Hexagonal Pd6Ge2Si from first principles

Pd6Ge2Si was derived from Pd6Ge2Si (P-62m; itself made from Pd2Ge by substitution) by rearranging the Si and Ge atoms into a pattern of space group P-62c.

How was it computed?
PBE: plane-wave DFT (VASP), gave the structure
SevenNet-l3i5: machine-learned potential, relaxed for itself

Computing times, on virtual CPUs of a shared server
Method | k-points | One run
PBE (VASP) | 5×5×5 | 3.1 min on 4 CPUs
r2SCAN (VASP) | 5×5×5 | 3.5 min on 12 CPUs
SevenNet-l3i5 | n/a | 1.5 s on 1 CPU
One run is the wall time to compute the 18-atom cell from scratch, at fixed geometry with those k-points, plus any analysis of its bands, orbitals and charges, which differs between methods.

The density of states is a broadened average over interpolated bands, and can be 20% or more from the value at the Fermi level itself. The k-mesh alone can make changes of about 3% in the density of states, so its trend here is hardly resolved.

Where are the atoms?
{"space_group": "P-62c (No. 190)", "abc_angstrom": [6.657, 6.657, 7.098], "angles": [90, 90, 120], "sites": [["Ge", "2a", 0, 0, 0], ["Si", "2c", 0.3333, 0.6667, 0.25], ["Ge", "2d", 0.6667, 0.3333, 0.25], ["Pd", "6g", 0, 0.6049, 0], ["Pd", "6h", 0.0096, 0.2753, 0.25]]}

What is known of its stability?
At 0 K, SevenNet-l3i5 finds no imaginary vibration in a supercell of 72 atoms. In PBE another ordering, of space group P-62m, lies 32 meV/atom lower.

What does the calculation predict?
Property | PBE | SevenNet-l3i5
Formation energy (eV/atom) | −0.567 | −0.582
Volume per atom (Å³) | 15.13 | 15.21
Bulk modulus (GPa) | n/a | 164
Density of states within 0.4 eV of E_F (states/eV per atom) | 0.24 | n/a

It has no band gap in PBE.